Relaxed structures: GeSi2C2Sn

In GeSi2C2Sn, one C atom in 8 (next to 3 Si and 1 Sn) was replaced by B or N. All runs used one cell of 24 atoms, in which the atoms and the lattice relaxed.

GeSi2C2Sn (P3m1), relaxed in r2SCAN (VASP):
{"group": "P3m1", "cell": {"a": 3.499, "c": 8.802}, "sites": [["C", "1a", 0, 0, 0.0009], ["C", "1b", "1/3", "2/3", 0.6611], ["Ge", "1c", "2/3", "1/3", 0.3298], ["Si", "1b", "1/3", "2/3", 0.4488], ["Si", "1c", "2/3", "1/3", 0.0607], ["Sn", "1a", 0, 0, 0.7487]]}

GeSi2C2Sn (P3m1), relaxed in LDA (CP2K):
{"group": "P3m1", "cell": {"a": 3.437, "c": 8.721}, "sites": [["C", "1a", 0, 0, 0.9996], ["C", "1c", "2/3", "1/3", 0.6629], ["Ge", "1b", "1/3", "2/3", 0.3286], ["Si", "1b", "1/3", "2/3", 0.0592], ["Si", "1c", "2/3", "1/3", 0.4504], ["Sn", "1a", 0, 0, 0.7493]]}

B substituting for C (next to 3 Si and 1 Sn) in GeSi2C2Sn (P3m1), 1 in 8, relaxed in r2SCAN (VASP):
{"group": "P3m1", "cell": {"a": 7.002, "c": 8.878}, "sites": [["B", "1a", 0, 0, 0.9972], ["C", "1b", "1/3", "2/3", 0.3335], ["C", "3d", 0.0029, 0.5015, 0.9989], ["C", "3d", 0.3344, 0.1672, 0.3422], ["Ge", "1c", "2/3", "1/3", 0.6732], ["Ge", "3d", 0.1695, 0.339, 0.6709], ["Si", "1b", "1/3", "2/3", 0.5422], ["Si", "1c", "2/3", "1/3", 0.9404], ["Si", "3d", 0.1687, 0.3374, 0.9412], ["Si", "3d", 0.3332, 0.1666, 0.5513], ["Sn", "1a", 0, 0, 0.2502], ["Sn", "3d", 0.5009, 0.0018, 0.2499]]}

B substituting for C (next to 3 Si and 1 Sn) in GeSi2C2Sn (P3m1), 1 in 8, relaxed in PBEsol (GPAW):
{"group": "P3m1", "cell": {"a": 6.972, "c": 8.906}, "sites": [["B", "1a", 0, 0, 0.9977], ["C", "1b", "1/3", "2/3", 0.331], ["C", "3d", 0.0026, 0.5013, 0.9995], ["C", "3d", 0.3343, 0.1672, 0.3404], ["Ge", "1c", "2/3", "1/3", 0.6751], ["Ge", "3d", 0.1699, 0.3399, 0.673], ["Si", "1b", "1/3", "2/3", 0.5395], ["Si", "1c", "2/3", "1/3", 0.9428], ["Si", "3d", 0.1688, 0.3376, 0.9437], ["Si", "3d", 0.3329, 0.1665, 0.5494], ["Sn", "1a", 0, 0, 0.2495], ["Sn", "3d", 0.5011, 0.0021, 0.2489]]}

B substituting for C (next to 3 Si and 1 Sn) in GeSi2C2Sn (P3m1), 1 in 8, relaxed in LDA (CP2K):
{"group": "P3m1", "cell": {"a": 6.896, "c": 8.777}, "sites": [["B", "1a", 0, 0, 0.9987], ["C", "1b", "1/3", "2/3", 0.3316], ["C", "3d", 0.0027, 0.5013, 0], ["C", "3d", 0.3345, 0.1673, 0.3403], ["Ge", "1c", "2/3", "1/3", 0.6737], ["Ge", "3d", 0.1696, 0.3393, 0.6716], ["Si", "1b", "1/3", "2/3", 0.5411], ["Si", "1c", "2/3", "1/3", 0.9417], ["Si", "3d", 0.1688, 0.3375, 0.9427], ["Si", "3d", 0.333, 0.1665, 0.5503], ["Sn", "1a", 0, 0, 0.2498], ["Sn", "3d", 0.5009, 0.0017, 0.2495]]}

N substituting for C (next to 3 Si and 1 Sn) in GeSi2C2Sn (P3m1), 1 in 8, relaxed in r2SCAN (VASP):
24
Lattice="6.8752 0 0 -3.4376 6.2911 0.1429 0 0.2057 8.7002" pbc="T T T"
C -1.732 3.189 0.093
C 1.704 3.189 0.093
C -0.014 6.261 0.175
Sn -0.014 0.351 1.9
Sn 3.424 0.075 2.239
Sn 1.756 3.29 2.299
Sn 5.092 3.29 2.299
C 1.72 1.212 2.983
C 5.128 1.212 2.983
C 3.424 4.502 2.975
C -0.014 4.282 3.083
Si 1.694 1.161 4.837
Si 5.154 1.161 4.837
Si 3.424 4.397 4.822
Si -0.014 4.202 4.941
Ge 3.424 2.329 5.854
Ge -1.701 5.391 5.942
Ge 1.673 5.391 5.942
Ge -0.014 2.177 6.072
Si 3.424 2.309 8.249
Si -1.855 5.249 8.282
Si 1.827 5.249 8.282
Si -0.014 2.472 8.526
N 3.424 5.751 8.763

N substituting for C (next to 3 Si and 1 Sn) in GeSi2C2Sn (P3m1), 1 in 8, relaxed in PBEsol (GPAW):
24
Lattice="6.8332 0 0 -3.4166 6.2764 0.1421 0 0.2037 8.7234" pbc="T T T"
C -1.728 3.183 0.096
C 1.701 3.183 0.096
C -0.014 6.226 0.176
Sn -0.014 0.338 1.917
Sn 3.403 0.064 2.241
Sn 1.748 3.275 2.295
Sn 5.058 3.275 2.295
C 1.713 1.206 2.974
C 5.093 1.206 2.974
C 3.403 4.496 2.965
C -0.014 4.262 3.073
Si 1.691 1.158 4.835
Si 5.114 1.158 4.835
Si 3.403 4.404 4.82
Si -0.014 4.153 4.937
Ge 3.403 2.344 5.879
Ge -1.672 5.378 5.968
Ge 1.644 5.378 5.968
Ge -0.014 2.146 6.112
Si 3.403 2.32 8.286
Si -1.817 5.253 8.321
Si 1.789 5.253 8.321
Si -0.014 2.456 8.569
N 3.403 5.774 8.792

N substituting for C (next to 3 Si and 1 Sn) in GeSi2C2Sn (P3m1), 1 in 8, relaxed in LDA (CP2K):
24
Lattice="6.7806 0 0 -3.3903 6.1785 0.1376 0 0.1967 8.6146" pbc="T T T"
C -1.712 3.129 0.1
C 1.685 3.129 0.1
C -0.014 6.146 0.177
Sn -0.014 0.337 1.91
Sn 3.377 0.074 2.212
Sn 1.731 3.23 2.269
Sn 5.023 3.23 2.269
C 1.702 1.187 2.942
C 5.052 1.187 2.942
C 3.377 4.406 2.938
C -0.014 4.2 3.031
Si 1.675 1.139 4.784
Si 5.078 1.139 4.784
Si 3.377 4.326 4.773
Si -0.014 4.109 4.877
Ge 3.377 2.289 5.803
Ge -1.666 5.286 5.883
Ge 1.639 5.286 5.883
Ge -0.014 2.122 6.017
Si 3.377 2.261 8.176
Si -1.802 5.168 8.202
Si 1.775 5.168 8.202
Si -0.014 2.406 8.447
N 3.377 5.677 8.659
